Relaxed structures: CuO

The crystal structure of CuO was changed from Cmce to Cmc21, P4/nmm or Pmn21. The composition was held, and the atoms and the lattice relaxed within each structure's symmetry.

CuO (Cmce), started as Cmce, unstable to distortion according to a learned potential, relaxed in rev-vdW-DF2 (VASP):
{"group": "Cmce", "cell": {"a": 3.911, "b": 5.356, "c": 7.896}, "sites": [["Cu", "8f", 0, 0.2293, 0.1263], ["O", "8f", 0, 0.2155, 0.8747]]}

CuO (P4/nmm), unstable to distortion according to a learned potential, relaxed in r2SCAN+rVV10 (VASP):
{"group": "P4/nmm", "origin": 2, "cell": {"a": 3.818, "c": 3.122}, "sites": [["Cu", "2c", 0.25, 0.25, 0.0879], ["O", "2a", 0.25, 0.75, 0]]}
